Relaxed structures: Cu2CdSnS4

In Cu2CdSnS4, every Cu atom was replaced by Li or Au. Each began in the structure of Cu2CdSnS4, and the atoms and the lattice relaxed within its symmetry.

Li2CdSnS4 (I-42m), relaxed in HISS (our DFT code):
{"group": "I-42m", "cell": {"a": 5.633, "c": 11.286}, "sites": [["Cd", "2a", 0, 0, 0], ["Li", "4d", 0, 0.5, 0.25], ["S", "8i", 0.2378, 0.2378, 0.628], ["Sn", "2b", 0, 0, 0.5]]}

Li2CdSnS4 (I-42m), relaxed in PBEsol+D3(BJ) (SIESTA):
{"group": "I-42m", "cell": {"a": 5.58, "c": 10.945}, "sites": [["Cd", "2a", 0, 0, 0], ["Li", "4d", 0, 0.5, 0.25], ["S", "8i", 0.2426, 0.2426, 0.6346], ["Sn", "2b", 0, 0, 0.5]]}

Au2CdSnS4 (I-42m), unstable to distortion according to a learned potential, relaxed in HISS (our DFT code):
{"group": "I-42m", "cell": {"a": 5.754, "c": 11.524}, "sites": [["Au", "4d", 0, 0.5, 0.25], ["Cd", "2a", 0, 0, 0], ["S", "8i", 0.2386, 0.2386, 0.6223], ["Sn", "2b", 0, 0, 0.5]]}

Au2CdSnS4 (I-42m), unstable to distortion according to a learned potential, relaxed in PBEsol+D3(BJ) (SIESTA):
{"group": "I-42m", "cell": {"a": 5.691, "c": 11.374}, "sites": [["Au", "4d", 0, 0.5, 0.25], ["Cd", "2a", 0, 0, 0], ["S", "8i", 0.2455, 0.2455, 0.6277], ["Sn", "2b", 0, 0, 0.5]]}
